Relaxed structures: PdCuAl4

In PdCuAl4, every Al atom was replaced by Ti, Co or Ir. Each began in the structure of PdCuAl4, and the atoms and the lattice relaxed within its symmetry.

PdCuAl4 (P4/mmm), unstable to distortion according to a learned potential, relaxed in PBE (GPAW):
{"group": "P4/mmm", "cell": {"a": 4.204, "c": 5.8}, "sites": [["Al", "4i", 0, 0.5, 0.244], ["Cu", "1a", 0, 0, 0], ["Pd", "1b", 0, 0, 0.5]]}

PdCuTi4 (P4/mmm), held on the lattice of PdCuAl4, relaxed in PBE (GPAW):
{"group": "P4/mmm", "cell": {"a": 4.204, "c": 5.799}, "sites": [["Cu", "1a", 0, 0, 0], ["Pd", "1b", 0, 0, 0.5], ["Ti", "4i", 0, 0.5, 0.2409]]}
